Relaxed structures: YGa3Al2

Films of YGa3Al2 with (11-20) faces were cut to different thicknesses. Each has the bulk's composition, and bare surfaces. The in-plane lattice was held at the bulk's, and all atoms relaxed.

YGa3Al2 (P-3m1), relaxed in PBEsol:
{"group": "P-3m1", "cell": {"a": 4.52, "c": 6.165}, "sites": [["Al", "2d", "1/3", "2/3", 0.6975], ["Ga", "1b", 0, 0, 0.5], ["Ga", "2d", "1/3", "2/3", 0.2544], ["Y", "1a", 0, 0, 0]]}

The (11-20) surface of YGa3Al2 (P-3m1), 4.5 Å film, relaxed in r2SCAN:
12
Lattice="6.2616 0 0 0 7.8298 0 0 0 15.26" pbc="T T F"
Al 1.969 1.335 6.375
Ga 4.526 1.448 6.381
Ga 1.736 6.382 6.381
Al 4.292 6.495 6.375
Ga 3.131 3.915 6.509
Y 0 3.915 6.98
Y 0 0 8.28
Ga 3.131 0 8.751
Ga 1.736 2.467 8.879
Al 4.292 2.58 8.885
Al 1.969 5.25 8.885
Ga 4.526 5.363 8.879

The (11-20) surface of YGa3Al2 (P-3m1), 4.5 Å film, relaxed in PBEsol:
12
Lattice="6.1659 0 0 0 7.8292 0 0 0 15.26" pbc="T T F"
Al 1.897 1.359 6.362
Ga 4.477 1.442 6.373
Ga 1.688 6.387 6.373
Al 4.269 6.471 6.362
Ga 3.083 3.915 6.533
Y 0 3.915 6.984
Y 0 0 8.276
Ga 3.083 0 8.727
Ga 1.688 2.472 8.887
Al 4.269 2.556 8.898
Al 1.897 5.273 8.898
Ga 4.477 5.357 8.887

The (11-20) surface of YGa3Al2 (P-3m1), 6.8 Å film, relaxed in r2SCAN:
18
Lattice="6.2616 0 0 0 7.8298 0 0 0 17.52" pbc="T T F"
Al 1.998 1.284 6.54
Ga 4.618 1.354 6.457
Ga 3.131 3.915 6.547
Ga 1.643 6.476 6.457
Al 4.263 6.546 6.54
Y 0 3.915 6.755
Y 0 0 8.76
Ga 3.131 0 8.76
Ga 1.68 2.613 8.76
Al 4.339 2.56 8.76
Ga 4.582 5.217 8.76
Al 1.922 5.269 8.76
Y 0 3.915 10.765
Al 1.998 1.284 10.98
Ga 3.131 3.915 10.973
Al 4.263 6.546 10.98
Ga 4.618 1.354 11.063
Ga 1.643 6.476 11.063

The (11-20) surface of YGa3Al2 (P-3m1), 6.8 Å film, relaxed in PBEsol:
18
Lattice="6.1659 0 0 0 7.8292 0 0 0 17.52" pbc="T T F"
Al 1.915 1.291 6.522
Ga 4.576 1.352 6.456
Ga 3.083 3.915 6.541
Ga 1.59 6.477 6.456
Al 4.251 6.538 6.522
Y 0 3.915 6.742
Y 0 0 8.76
Ga 3.083 0 8.76
Ga 1.64 2.601 8.76
Al 4.305 2.565 8.76
Ga 4.526 5.228 8.76
Al 1.861 5.264 8.76
Y 0 3.915 10.778
Al 1.915 1.291 10.998
Ga 3.083 3.915 10.979
Al 4.251 6.538 10.998
Ga 4.576 1.352 11.064
Ga 1.59 6.477 11.064

The (11-20) surface of YGa3Al2 (P-3m1), 9.0 Å film, relaxed in r2SCAN:
24
Lattice="6.2616 0 0 0 7.8298 0 0 0 19.7801" pbc="T T F"
Ga 3.131 3.915 6.4
Ga 4.608 1.334 6.486
Al 1.931 1.377 6.544
Ga 1.654 6.496 6.486
Al 4.331 6.453 6.544
Y 0 3.915 6.772
Y 0 0 8.723
Ga 3.131 0 8.755
Ga 1.6 2.616 8.837
Al 4.306 2.619 8.782
Al 1.956 5.211 8.782
Ga 4.661 5.214 8.837
Ga 4.661 1.299 10.944
Ga 1.6 6.531 10.944
Al 1.956 1.296 10.998
Ga 3.131 3.915 11.025
Al 4.306 6.534 10.998
Y 0 3.915 11.058
Y 0 0 13.008
Al 4.331 2.538 13.236
Al 1.931 5.292 13.236
Ga 1.654 2.581 13.294
Ga 4.608 5.249 13.294
Ga 3.131 0 13.38

The (11-20) surface of YGa3Al2 (P-3m1), 9.0 Å film, relaxed in PBEsol:
24
Lattice="6.1659 0 0 0 7.8292 0 0 0 19.7801" pbc="T T F"
Ga 4.635 1.357 6.424
Ga 1.53 6.473 6.424
Al 1.837 1.342 6.513
Ga 3.083 3.915 6.454
Al 4.329 6.487 6.513
Y 0 3.915 6.737
Ga 3.083 0 8.742
Y 0 0 8.783
Ga 1.575 2.606 8.815
Al 4.295 2.6 8.763
Al 1.871 5.229 8.763
Ga 4.591 5.223 8.815
Al 1.871 1.314 11.017
Ga 4.591 1.308 10.965
Y 0 3.915 10.997
Ga 3.083 3.915 11.038
Ga 1.575 6.521 10.965
Al 4.295 6.515 11.017
Y 0 0 13.043
Ga 3.083 0 13.327
Al 4.329 2.573 13.267
Al 1.837 5.256 13.267
Ga 1.53 2.558 13.356
Ga 4.635 5.271 13.356

The (11-20) surface of YGa3Al2 (P-3m1), 11.3 Å film, relaxed in r2SCAN:
30
Lattice="6.2616 0 0 0 7.8298 0 0 0 22.0401" pbc="T T F"
Ga 4.669 1.329 6.442
Ga 3.131 3.915 6.431
Ga 1.593 6.501 6.442
Al 1.889 1.378 6.514
Al 4.372 6.452 6.514
Y 0 3.915 6.802
Ga 3.131 0 8.636
Y 0 0 8.801
Ga 1.638 2.605 8.846
Al 4.327 2.576 8.787
Ga 4.624 5.225 8.846
Al 1.935 5.253 8.787
Al 1.972 1.249 11.02
Ga 4.696 1.302 11.02
Y 0 3.915 11.02
Ga 3.131 3.915 11.02
Ga 1.565 6.528 11.02
Al 4.29 6.581 11.02
Y 0 0 13.239
Ga 1.638 2.605 13.194
Ga 4.624 5.225 13.194
Al 4.327 2.576 13.254
Al 1.935 5.253 13.254
Ga 3.131 0 13.404
Y 0 3.915 15.238
Al 1.889 1.378 15.527
Al 4.372 6.452 15.527
Ga 4.669 1.329 15.598
Ga 3.131 3.915 15.609
Ga 1.593 6.501 15.598

The (11-20) surface of YGa3Al2 (P-3m1), 11.3 Å film, relaxed in PBEsol:
30
Lattice="6.1659 0 0 0 7.8292 0 0 0 22.0401" pbc="T T F"
Ga 4.683 1.33 6.411
Ga 1.483 6.499 6.411
Al 1.763 1.362 6.468
Ga 3.083 3.915 6.49
Al 4.403 6.467 6.468
Y 0 3.915 6.781
Ga 3.083 0 8.593
Y 0 0 8.844
Ga 1.598 2.59 8.831
Al 4.304 2.574 8.777
Ga 4.567 5.239 8.831
Al 1.862 5.255 8.777
Al 1.913 1.246 11.02
Ga 4.631 1.316 11.02
Y 0 3.915 11.02
Ga 3.083 3.915 11.02
Ga 1.535 6.513 11.02
Al 4.253 6.584 11.02
Y 0 0 13.196
Ga 1.598 2.59 13.209
Ga 4.567 5.239 13.209
Al 4.304 2.574 13.263
Al 1.862 5.255 13.263
Ga 3.083 0 13.447
Y 0 3.915 15.259
Ga 4.683 1.33 15.629
Al 1.763 1.362 15.573
Ga 3.083 3.915 15.55
Ga 1.483 6.499 15.629
Al 4.403 6.467 15.573
